Relaxed structures: Zn5SSe3Te

One point defect at a time was put into Zn5SSe3Te: Zn vacancy (site 2 of 5); Se vacancy (site 2 of 3). The perfect cell has 30 atoms. Its lattice was held, and the atoms relaxed.

A neutral Zn vacancy (site 2 of 5) in Zn5SSe3Te (Imm2), 30-atom cell, relaxed in r2SCAN:
29
Lattice="-4.0405 -4.0413 0 -8.081 4.0413 0 2.0203 2.0207 -14.188" pbc="T T T"
Zn -2.02 -2.021 -14.139
Zn -6.092 2.011 -14.082
Zn -1.989 2.03 -14.082
Se -8.115 2.032 -12.713
Se -4.041 2.021 -12.741
Se 0.034 2.009 -12.713
Zn -3.907 -0.007 -11.344
Zn -4.174 4.048 -11.344
Zn 0 0 -11.245
S -6.061 0 -10.15
S -1.994 0.033 -10.026
S -6.087 4.008 -10.026
Zn -5.873 2.006 -9.077
Zn -2.208 2.036 -9.077
Te -3.438 -2.073 -7.173
Te -4.041 2.021 -7.155
Te -8.684 2.073 -7.173
Zn -3.946 -0.075 -5.539
Zn 0 0 -5.484
Zn -8.175 0.075 -5.539
Se -6.061 0 -4.234
Se -10.122 -0.067 -4.068
Se -1.999 0.067 -4.068
Zn -2.02 -2.021 -2.724
Zn -6.071 -1.945 -2.701
Zn -6.05 1.945 -2.701
Se -4.037 -1.992 -1.333
Se -8.084 1.992 -1.333
Se -4.041 2.021 -1.314

A neutral Zn vacancy (site 2 of 5) in Zn5SSe3Te (Imm2), 30-atom cell, relaxed in PBE:
29
Lattice="-4.0844 -4.0851 0 -8.1688 4.0851 0 2.0422 2.0426 -14.3622" pbc="T T T"
Zn -2.042 -2.043 -14.31
Zn -6.16 2.031 -14.256
Zn -2.009 2.054 -14.256
Se -4.084 2.043 -12.899
Se 0.035 2.03 -12.865
Se -8.204 2.055 -12.865
Zn -3.939 -0.005 -11.487
Zn -4.23 4.09 -11.487
Zn 0 0 -11.375
S -6.127 0 -10.284
S -2.014 0.036 -10.141
S -6.154 4.05 -10.141
Zn -5.92 2.021 -9.199
Zn -2.249 2.064 -9.199
Te -3.468 -2.1 -7.25
Te -8.785 2.1 -7.25
Te -4.084 2.043 -7.247
Zn -3.986 -0.08 -5.612
Zn -8.267 0.08 -5.612
Zn 0 0 -5.546
Se -6.127 0 -4.289
Se -10.23 -0.068 -4.116
Se -2.023 0.068 -4.116
Zn -2.042 -2.043 -2.756
Zn -6.137 -1.966 -2.738
Zn -6.116 1.966 -2.738
Se -4.082 -2.015 -1.348
Se -8.171 2.015 -1.348
Se -4.084 2.043 -1.331

A neutral Se vacancy (site 2 of 3) in Zn5SSe3Te (Imm2), 30-atom cell, relaxed in r2SCAN:
29
Lattice="-4.0405 -4.0413 0 -8.081 4.0413 0 2.0203 2.0207 -14.188" pbc="T T T"
Zn -6.061 2.021 -14.085
Se -4.005 1.991 -12.767
Se 0 2.021 -12.793
Se -8.117 2.05 -12.767
Zn -4.114 -0.025 -11.379
Zn -4.041 4.041 -11.403
Zn -8.008 4.067 -11.379
S -6.092 0.001 -10.063
S -2.02 0 -10.12
S -6.029 4.041 -10.063
Zn -1.998 -1.994 -8.85
Zn -6.061 2.021 -8.812
Zn -2.042 1.994 -8.85
Te -4.041 -2.021 -7.203
Te -8.083 2.029 -7.147
Te -4.039 2.012 -7.147
Zn -4.063 -0.035 -5.558
Zn 0.022 0.035 -5.558
Zn -8.081 0 -5.538
Se -10.105 -0.019 -4.081
Se -6.057 0.019 -4.081
Se -2.02 0 -4.118
Zn -6.45 -2.006 -2.845
Zn -9.712 2.006 -2.845
Zn -6.061 2.021 -2.563
Se -4.064 1.854 -1.18
Se -8.058 2.187 -1.18
Zn -4.069 -3.287 -0.005
Zn -4.012 -0.754 -0.005

A neutral Se vacancy (site 2 of 3) in Zn5SSe3Te (Imm2), 30-atom cell, relaxed in PBE:
29
Lattice="-4.0844 -4.0851 0 -8.1688 4.0851 0 2.0422 2.0426 -14.3622" pbc="T T T"
Zn -2.07 -1.269 -14.322
Zn -2.015 1.269 -14.322
Zn -6.127 2.043 -14.266
Se -4.059 2.018 -12.913
Se 0 2.043 -12.928
Se -8.194 2.067 -12.913
Zn -4.162 -0.021 -11.509
Zn -8.091 4.106 -11.509
Zn -4.084 4.085 -11.527
S -6.159 -0.001 -10.176
S -2.042 0 -10.239
S -6.095 4.086 -10.176
Zn -2.02 -2.012 -8.955
Zn -2.064 2.012 -8.955
Zn -6.127 2.043 -8.915
Te -4.084 -2.043 -7.299
Te -4.082 2.031 -7.24
Te -8.171 2.054 -7.24
Zn -8.169 0 -5.624
Zn -4.11 -0.04 -5.64
Zn 0.026 0.04 -5.64
Se -2.042 0 -4.19
Se -10.21 -0.025 -4.148
Se -6.127 0.025 -4.148
Zn -6.566 -2.024 -2.92
Zn -9.771 2.024 -2.92
Zn -6.127 2.043 -2.591
Se -4.108 1.873 -1.197
Se -8.145 2.212 -1.197
